Relaxed structures: W2V2STe7

Biaxial strain was applied to W2V2STe7 in the (0001) plane. Positive strain is tensile. Indices refer to the conventional cell of the ordered crystal (P3m1). The atoms and the rest of the lattice relaxed, so that the only stress is the imposed one.

W2V2STe7 (P3m1), -2% biaxial strain in the (0001) plane, spin-polarized, relaxed in r2SCAN+rVV10 (VASP):
{"group": "P3m1", "cell": {"a": 3.446, "c": 28.065}, "sites": [["S", "1b", "1/3", "2/3", 0.4368], ["Te", "1b", "1/3", "2/3", 0.3191], ["Te", "1b", "1/3", "2/3", 0.8078], ["Te", "1b", "1/3", "2/3", 0.939], ["Te", "1c", "2/3", "1/3", 0.0654], ["Te", "1c", "2/3", "1/3", 0.1922], ["Te", "1c", "2/3", "1/3", 0.5538], ["Te", "1c", "2/3", "1/3", 0.6809], ["V", "1b", "1/3", "2/3", 0.1288], ["V", "1b", "1/3", "2/3", 0.6173], ["W", "1c", "2/3", "1/3", 0.3855], ["W", "1c", "2/3", "1/3", 0.8734]]}

W2V2STe7 (P3m1), -2% biaxial strain in the (0001) plane, spin-polarized, relaxed in rev-vdW-DF2 (VASP):
{"group": "P3m1", "cell": {"a": 3.429, "c": 27.728}, "sites": [["S", "1b", "1/3", "2/3", 0.4376], ["Te", "1b", "1/3", "2/3", 0.3169], ["Te", "1b", "1/3", "2/3", 0.806], ["Te", "1b", "1/3", "2/3", 0.9408], ["Te", "1c", "2/3", "1/3", 0.064], ["Te", "1c", "2/3", "1/3", 0.1935], ["Te", "1c", "2/3", "1/3", 0.553], ["Te", "1c", "2/3", "1/3", 0.6829], ["V", "1b", "1/3", "2/3", 0.1287], ["V", "1b", "1/3", "2/3", 0.6179], ["W", "1c", "2/3", "1/3", 0.3853], ["W", "1c", "2/3", "1/3", 0.8734]]}

W2V2STe7 (P3m1), -1% biaxial strain in the (0001) plane, spin-polarized, relaxed in r2SCAN+rVV10 (VASP):
{"group": "P3m1", "cell": {"a": 3.481, "c": 27.945}, "sites": [["S", "1b", "1/3", "2/3", 0.4367], ["Te", "1b", "1/3", "2/3", 0.3194], ["Te", "1b", "1/3", "2/3", 0.808], ["Te", "1b", "1/3", "2/3", 0.9388], ["Te", "1c", "2/3", "1/3", 0.0656], ["Te", "1c", "2/3", "1/3", 0.1921], ["Te", "1c", "2/3", "1/3", 0.5537], ["Te", "1c", "2/3", "1/3", 0.6805], ["V", "1b", "1/3", "2/3", 0.1288], ["V", "1b", "1/3", "2/3", 0.6171], ["W", "1c", "2/3", "1/3", 0.3857], ["W", "1c", "2/3", "1/3", 0.8734]]}

W2V2STe7 (P3m1), -1% biaxial strain in the (0001) plane, spin-polarized, relaxed in rev-vdW-DF2 (VASP):
{"group": "P3m1", "cell": {"a": 3.464, "c": 27.562}, "sites": [["S", "1b", "1/3", "2/3", 0.4376], ["Te", "1b", "1/3", "2/3", 0.3172], ["Te", "1b", "1/3", "2/3", 0.8059], ["Te", "1b", "1/3", "2/3", 0.9404], ["Te", "1c", "2/3", "1/3", 0.0641], ["Te", "1c", "2/3", "1/3", 0.1934], ["Te", "1c", "2/3", "1/3", 0.5533], ["Te", "1c", "2/3", "1/3", 0.6828], ["V", "1b", "1/3", "2/3", 0.1287], ["V", "1b", "1/3", "2/3", 0.6181], ["W", "1c", "2/3", "1/3", 0.3855], ["W", "1c", "2/3", "1/3", 0.8731]]}

W2V2STe7 (P3m1), +1% biaxial strain in the (0001) plane, spin-polarized, relaxed in r2SCAN+rVV10 (VASP):
{"group": "P3m1", "cell": {"a": 3.552, "c": 27.671}, "sites": [["S", "1b", "1/3", "2/3", 0.4364], ["Te", "1b", "1/3", "2/3", 0.3197], ["Te", "1b", "1/3", "2/3", 0.8082], ["Te", "1b", "1/3", "2/3", 0.9382], ["Te", "1c", "2/3", "1/3", 0.0656], ["Te", "1c", "2/3", "1/3", 0.192], ["Te", "1c", "2/3", "1/3", 0.5541], ["Te", "1c", "2/3", "1/3", 0.6806], ["V", "1b", "1/3", "2/3", 0.1288], ["V", "1b", "1/3", "2/3", 0.6173], ["W", "1c", "2/3", "1/3", 0.3857], ["W", "1c", "2/3", "1/3", 0.8733]]}

W2V2STe7 (P3m1), +1% biaxial strain in the (0001) plane, spin-polarized, relaxed in rev-vdW-DF2 (VASP):
{"group": "P3m1", "cell": {"a": 3.534, "c": 27.27}, "sites": [["S", "1b", "1/3", "2/3", 0.4374], ["Te", "1b", "1/3", "2/3", 0.3176], ["Te", "1b", "1/3", "2/3", 0.8059], ["Te", "1b", "1/3", "2/3", 0.9396], ["Te", "1c", "2/3", "1/3", 0.0641], ["Te", "1c", "2/3", "1/3", 0.193], ["Te", "1c", "2/3", "1/3", 0.554], ["Te", "1c", "2/3", "1/3", 0.6829], ["V", "1b", "1/3", "2/3", 0.1285], ["V", "1b", "1/3", "2/3", 0.6185], ["W", "1c", "2/3", "1/3", 0.3857], ["W", "1c", "2/3", "1/3", 0.8727]]}

W2V2STe7 (P3m1), +2% biaxial strain in the (0001) plane, spin-polarized, relaxed in r2SCAN+rVV10 (VASP):
{"group": "P3m1", "cell": {"a": 3.587, "c": 27.522}, "sites": [["S", "1b", "1/3", "2/3", 0.4362], ["Te", "1b", "1/3", "2/3", 0.3197], ["Te", "1b", "1/3", "2/3", 0.8081], ["Te", "1b", "1/3", "2/3", 0.9379], ["Te", "1c", "2/3", "1/3", 0.0657], ["Te", "1c", "2/3", "1/3", 0.192], ["Te", "1c", "2/3", "1/3", 0.5544], ["Te", "1c", "2/3", "1/3", 0.6809], ["V", "1b", "1/3", "2/3", 0.1288], ["V", "1b", "1/3", "2/3", 0.6176], ["W", "1c", "2/3", "1/3", 0.3857], ["W", "1c", "2/3", "1/3", 0.873]]}

W2V2STe7 (P3m1), +2% biaxial strain in the (0001) plane, spin-polarized, relaxed in rev-vdW-DF2 (VASP):
{"group": "P3m1", "cell": {"a": 3.569, "c": 27.102}, "sites": [["S", "1b", "1/3", "2/3", 0.4374], ["Te", "1b", "1/3", "2/3", 0.3176], ["Te", "1b", "1/3", "2/3", 0.806], ["Te", "1b", "1/3", "2/3", 0.9395], ["Te", "1c", "2/3", "1/3", 0.064], ["Te", "1c", "2/3", "1/3", 0.1929], ["Te", "1c", "2/3", "1/3", 0.5541], ["Te", "1c", "2/3", "1/3", 0.683], ["V", "1b", "1/3", "2/3", 0.1283], ["V", "1b", "1/3", "2/3", 0.6187], ["W", "1c", "2/3", "1/3", 0.3858], ["W", "1c", "2/3", "1/3", 0.8727]]}

W2V2STe7 (P3m1), +2% biaxial strain in the (0001) plane, other dimensions held, spin-polarized, relaxed in r2SCAN+rVV10 (VASP):
{"group": "P3m1", "cell": {"a": 3.587, "c": 27.791}, "sites": [["S", "1b", "1/3", "2/3", 0.4358], ["Te", "1b", "1/3", "2/3", 0.3203], ["Te", "1b", "1/3", "2/3", 0.8089], ["Te", "1b", "1/3", "2/3", 0.9375], ["Te", "1c", "2/3", "1/3", 0.0661], ["Te", "1c", "2/3", "1/3", 0.1914], ["Te", "1c", "2/3", "1/3", 0.5548], ["Te", "1c", "2/3", "1/3", 0.6802], ["V", "1b", "1/3", "2/3", 0.1287], ["V", "1b", "1/3", "2/3", 0.6175], ["W", "1c", "2/3", "1/3", 0.3857], ["W", "1c", "2/3", "1/3", 0.8732]]}

W2V2STe7 (P3m1), +2% biaxial strain in the (0001) plane, other dimensions held, spin-polarized, relaxed in rev-vdW-DF2 (VASP):
{"group": "P3m1", "cell": {"a": 3.569, "c": 27.399}, "sites": [["S", "1b", "1/3", "2/3", 0.4367], ["Te", "1b", "1/3", "2/3", 0.3181], ["Te", "1b", "1/3", "2/3", 0.8068], ["Te", "1b", "1/3", "2/3", 0.939], ["Te", "1c", "2/3", "1/3", 0.0647], ["Te", "1c", "2/3", "1/3", 0.1924], ["Te", "1c", "2/3", "1/3", 0.5545], ["Te", "1c", "2/3", "1/3", 0.6823], ["V", "1b", "1/3", "2/3", 0.1285], ["V", "1b", "1/3", "2/3", 0.6185], ["W", "1c", "2/3", "1/3", 0.3856], ["W", "1c", "2/3", "1/3", 0.8729]]}
